Relaxed structures: InGaSeTe

In a sheet of InGaSeTe, one Ga atom in 9 was replaced by Ge or Pb. All runs used one cell of 36 atoms, in which the atoms and the in-plane lattice relaxed.

Ge substituting for Ga in a sheet of InGaSeTe, 1 in 9, spin-polarized, relaxed in PBEsol:
36
Lattice="12.0989 0 0 -6.0495 10.478 0 0 0 18.2212" pbc="T T F"
Se 6.056 3.496 6.522
Se 10.076 3.496 6.522
Se 2.016 3.591 6.525
Se 0.004 6.988 6.517
Se 4.029 6.988 6.517
Se 8.066 6.978 6.522
Se -1.932 10.429 6.525
Se 5.965 10.429 6.525
Se 2.016 10.473 6.517
Ge 2.016 1.164 7.442
Ga 6.088 1.168 7.578
Ga 10.044 1.168 7.578
Ga -0.023 4.688 7.578
Ga 4.056 4.688 7.578
Ga 8.066 4.657 7.58
Ga -2.001 8.114 7.578
Ga 2.016 8.15 7.581
Ga 6.034 8.114 7.578
In 2.016 1.164 10.147
In 6.069 1.179 10.178
In 10.063 1.179 10.178
In -0.023 4.666 10.178
In 4.056 4.666 10.178
In 8.066 4.657 10.19
In -2.02 8.125 10.178
In 2.016 8.15 10.187
In 6.053 8.125 10.178
Te -2.018 3.493 11.72
Te 2.016 3.495 11.664
Te 6.051 3.493 11.72
Te -4.033 6.984 11.72
Te 0.003 6.987 11.714
Te 4.03 6.987 11.714
Te -2.014 10.477 11.664
Te 2.016 10.475 11.714
Te 6.047 10.477 11.664

Pb substituting for Ga in a sheet of InGaSeTe, 1 in 9, spin-polarized, relaxed in PBEsol:
36
Lattice="12.1635 0 0 -6.0818 10.5339 0 0 0 18.2212" pbc="T T F"
Se 2.027 3.829 6.388
Se -1.752 10.375 6.388
Se 5.807 10.375 6.388
Se 8.109 -0.001 6.538
Se 0 7.023 6.538
Se 4.054 7.023 6.538
Se -2.02 3.507 6.55
Se 6.074 3.507 6.55
Se -4.054 7.031 6.55
Pb 2.027 1.17 7.424
Ga 6.118 1.141 7.568
Ga 10.1 1.141 7.568
Ga 0.007 4.728 7.568
Ga 4.047 4.728 7.568
Ga 8.109 4.682 7.572
Ga -1.983 8.176 7.568
Ga 2.027 8.193 7.589
Ga 6.038 8.176 7.568
In 6.073 1.169 10.172
In 10.145 1.169 10.172
In 0.006 4.675 10.172
In 4.049 4.675 10.172
In 8.109 4.682 10.176
In -2.03 8.201 10.172
In 2.027 8.193 10.193
In 6.085 8.201 10.172
In 2.027 1.17 10.419
Te 8.109 0.009 11.683
Te -2.023 3.509 11.681
Te 6.077 3.509 11.681
Te -4.055 7.028 11.681
Te -0.008 7.018 11.683
Te 4.062 7.018 11.683
Te 2.027 3.591 11.771
Te -1.958 10.494 11.771
Te 6.012 10.494 11.771
